Relaxed structures: Y2PtSi

Films of Y2PtSi with (010) faces were cut to different thicknesses. Each has the bulk's composition, and bare surfaces. Indices refer to the conventional cell of the ordered crystal (Amm2). The in-plane lattice was held at the bulk's, and all atoms relaxed.

The (010) surface of Y2PtSi (Amm2), 4.0 Å film, relaxed in r2SCAN:
8
Lattice="10.7449 0 0 0 4.1697 0 0 0 14.9757" pbc="T T F"
Y 1.649 2.085 6.181
Y 6.16 0 6.251
Pt 3.147 0 7.214
Si 4.449 2.085 7.188
Pt 8.519 0 7.762
Si 9.822 2.085 7.788
Y 0.787 0 8.725
Y 7.022 2.085 8.794

The (010) surface of Y2PtSi (Amm2), 4.0 Å film, relaxed in PBEsol:
8
Lattice="10.6196 0 0 0 4.125 0 0 0 14.9757" pbc="T T F"
Y 6.106 0 6.247
Y 1.602 2.063 6.193
Pt 3.118 0 7.226
Si 4.399 2.063 7.188
Pt 8.428 0 7.749
Si 9.709 2.063 7.787
Y 0.797 0 8.729
Y 6.912 2.063 8.782

The (010) surface of Y2PtSi (Amm2), 4.0 Å film, relaxed in r2SCAN+SOC:
8
Lattice="10.7083 0 0 0 4.1494 0 0 0 14.9757" pbc="T T F"
Y 6.154 0 6.249
Y 1.631 2.075 6.162
Pt 3.142 0 7.194
Si 4.426 2.075 7.18
Pt 8.496 0 7.782
Si 9.78 2.075 7.796
Y 0.8 0 8.726
Y 6.985 2.075 8.813

The (010) surface of Y2PtSi (Amm2), 5.9 Å film, relaxed in r2SCAN:
12
Lattice="10.7449 0 0 0 4.1697 0 0 0 16.9515" pbc="T T F"
Si 9.795 2.085 6.333
Pt 8.606 0 6.415
Y 5.606 0 6.623
Y 2.182 2.085 6.707
Pt 2.997 0 8.476
Y 10.596 0 8.476
Si 4.754 2.085 8.476
Y 7.727 2.085 8.476
Y 2.182 2.085 10.244
Y 5.606 0 10.329
Pt 8.606 0 10.536
Si 9.795 2.085 10.618

The (010) surface of Y2PtSi (Amm2), 5.9 Å film, relaxed in PBEsol:
12
Lattice="10.6196 0 0 0 4.125 0 0 0 16.9515" pbc="T T F"
Pt 8.476 0 6.435
Si 9.696 2.063 6.373
Y 5.541 0 6.629
Y 2.159 2.063 6.722
Pt 2.989 0 8.476
Y 10.49 0 8.476
Si 4.687 2.063 8.476
Y 7.624 2.063 8.476
Y 2.159 2.063 10.229
Y 5.541 0 10.323
Pt 8.476 0 10.516
Si 9.696 2.063 10.578

The (010) surface of Y2PtSi (Amm2), 5.9 Å film, relaxed in r2SCAN+SOC:
12
Lattice="10.7083 0 0 0 4.1494 0 0 0 16.9515" pbc="T T F"
Si 9.759 2.075 6.324
Pt 8.576 0 6.41
Y 5.581 0 6.61
Y 2.184 2.075 6.7
Pt 2.99 0 8.476
Y 10.565 0 8.476
Si 4.73 2.075 8.476
Y 7.696 2.075 8.476
Y 5.581 0 10.342
Y 2.184 2.075 10.251
Pt 8.576 0 10.541
Si 9.759 2.075 10.628

The (010) surface of Y2PtSi (Amm2), 7.9 Å film, relaxed in r2SCAN:
16
Lattice="10.7449 0 0 0 4.1697 0 0 0 18.9272" pbc="T T F"
Si 9.707 2.085 6.435
Y 2.088 2.085 6.501
Y 5.723 0 6.557
Pt 8.606 0 6.658
Pt 3.003 0 8.095
Si 4.738 2.085 8.242
Y 10.682 0 8.583
Y 7.751 2.085 8.746
Y 2.379 2.085 10.181
Y 5.31 0 10.344
Si 10.11 2.085 10.685
Pt 8.376 0 10.832
Pt 3.234 0 12.269
Y 0.351 0 12.37
Y 7.461 2.085 12.426
Si 4.335 2.085 12.492

The (010) surface of Y2PtSi (Amm2), 7.9 Å film, relaxed in PBEsol:
16
Lattice="10.6196 0 0 0 4.125 0 0 0 18.9272" pbc="T T F"
Si 9.63 2.063 6.488
Y 5.654 0 6.578
Y 2.072 2.063 6.553
Pt 8.488 0 6.668
Pt 2.986 0 8.146
Si 4.661 2.063 8.26
Y 10.564 0 8.594
Y 7.636 2.063 8.729
Y 2.326 2.063 10.198
Y 5.254 0 10.334
Si 9.971 2.063 10.667
Pt 8.296 0 10.781
Y 0.344 0 12.349
Pt 3.178 0 12.259
Si 4.32 2.063 12.439
Y 7.382 2.063 12.374

The (010) surface of Y2PtSi (Amm2), 7.9 Å film, relaxed in r2SCAN+SOC:
16
Lattice="10.7083 0 0 0 4.1494 0 0 0 18.9272" pbc="T T F"
Si 9.677 2.075 6.425
Y 5.693 0 6.537
Y 2.091 2.075 6.493
Pt 8.574 0 6.644
Pt 3.005 0 8.096
Si 4.712 2.075 8.24
Y 10.65 0 8.579
Y 7.719 2.075 8.738
Y 2.365 2.075 10.189
Y 5.296 0 10.348
Si 10.066 2.075 10.687
Pt 8.359 0 10.831
Pt 3.22 0 12.283
Y 0.339 0 12.39
Y 7.445 2.075 12.435
Si 4.323 2.075 12.502

The (010) surface of Y2PtSi (Amm2), 9.9 Å film, relaxed in r2SCAN:
20
Lattice="10.7449 0 0 0 4.1697 0 0 0 20.9029" pbc="T T F"
Si 9.729 2.085 6.356
Y 5.634 0 6.561
Pt 8.603 0 6.563
Y 2.205 2.085 6.599
Pt 2.994 0 8.302
Si 4.7 2.085 8.344
Y 10.729 0 8.479
Y 7.704 2.085 8.589
Y 5.279 0 10.451
Pt 8.379 0 10.451
Y 2.387 2.085 10.451
Si 10.109 2.085 10.451
Y 7.704 2.085 12.314
Y 10.729 0 12.424
Pt 2.994 0 12.601
Si 4.7 2.085 12.559
Y 5.634 0 14.342
Pt 8.603 0 14.34
Y 2.205 2.085 14.304
Si 9.729 2.085 14.547

The (010) surface of Y2PtSi (Amm2), 9.9 Å film, relaxed in PBEsol:
20
Lattice="10.6196 0 0 0 4.125 0 0 0 20.9029" pbc="T T F"
Si 9.663 2.063 6.421
Y 5.567 0 6.604
Pt 8.482 0 6.586
Y 2.162 2.063 6.649
Pt 2.976 0 8.339
Si 4.629 2.063 8.381
Y 10.609 0 8.5
Y 7.598 2.063 8.594
Y 5.243 0 10.451
Pt 8.298 0 10.451
Y 2.344 2.063 10.451
Si 9.97 2.063 10.451
Y 7.598 2.063 12.309
Y 10.609 0 12.403
Si 4.629 2.063 12.522
Pt 2.976 0 12.564
Y 5.567 0 14.299
Pt 8.482 0 14.317
Y 2.162 2.063 14.254
Si 9.663 2.063 14.482

The (010) surface of Y2PtSi (Amm2), 9.9 Å film, relaxed in r2SCAN+SOC:
20
Lattice="10.7083 0 0 0 4.1494 0 0 0 20.9029" pbc="T T F"
Si 9.705 2.075 6.338
Y 5.596 0 6.533
Pt 8.568 0 6.534
Y 2.202 2.075 6.577
Pt 2.995 0 8.29
Si 4.673 2.075 8.34
Y 10.697 0 8.465
Y 7.677 2.075 8.579
Y 5.269 0 10.451
Pt 8.372 0 10.451
Y 2.381 2.075 10.451
Si 10.057 2.075 10.451
Y 7.677 2.075 12.324
Y 10.697 0 12.438
Pt 2.995 0 12.613
Si 4.673 2.075 12.563
Y 2.202 2.075 14.325
Y 5.596 0 14.37
Pt 8.568 0 14.369
Si 9.705 2.075 14.565
